Monoclinic TiSn3S4Te2Se2 from first principles

TiSn3S4Te2Se2 was modelled from TiSn3S4Te4 (C2/m; itself made from SnS2 by substitution) by replacing 50% of the Te by Se in an ordered pattern.

Method
Structure relaxed by r2SCAN in the program VASP. Also run on that structure: TPSS (VASP). Relaxed separately: PBEsol (VASP) and the machine-learned potential PET-OMAD-S.

Computing times, on virtual CPUs of a shared Intel Xeon server
Method | k-points | One run
r2SCAN (VASP) | 5×5×5 | not given
r2SCAN (GPAW) | 5×5×5 | 6.3 min on 8 CPUs
PBEsol (VASP) | 5×5×5 | not given
TPSS (VASP) | 5×5×5 | not given
PET-OMAD-S | n/a | under 1 s on 1 CPU
One run is the wall time to compute the 12-atom cell from scratch, at fixed geometry with those k-points, plus any analysis of its bands, orbitals and charges, which differs between methods.

The formation energy's elemental references include the S8 molecule. The density of states is a broadened average over interpolated bands, and can be 20% or more from the value at the Fermi level itself.

Properties
Method | Formation energy (eV/atom) | Volume per atom (Å³) | Bulk modulus (GPa) | Density of states within 0.4 eV of E_F (states/eV per atom)
r2SCAN | −0.572 | 26.42 | n/a | 0.24
PBEsol | −0.495 | 25.39 | n/a | 0.36
PET-OMAD-S | −0.511 | 25.12 | 37 | n/a
TPSS | n/a | n/a | n/a | 0.32

It has no band gap in r2SCAN.

Stability
At 0 K, PET-OMAD-S finds no imaginary vibration at the zone centre.

Structure
data_TiSn3S4Te2Se2
_symmetry_space_group_name_H-M 'C2/m'
_symmetry_Int_Tables_number 12
_cell_length_a 12.586
_cell_length_b 8.057
_cell_length_c 7.375
_cell_angle_alpha 90
_cell_angle_beta 122.03
_cell_angle_gamma 90
loop_
_atom_site_label
_atom_site_fract_x
_atom_site_fract_y
_atom_site_fract_z
S1 0.0064 0.2843 0.2691
Ti1 0 0.5 0.5
Sn1 0.25 0.25 0.5
Sn2 0 0.5 0
Te1 0.2268 0 0.7612
Se1 0.256 0 0.2549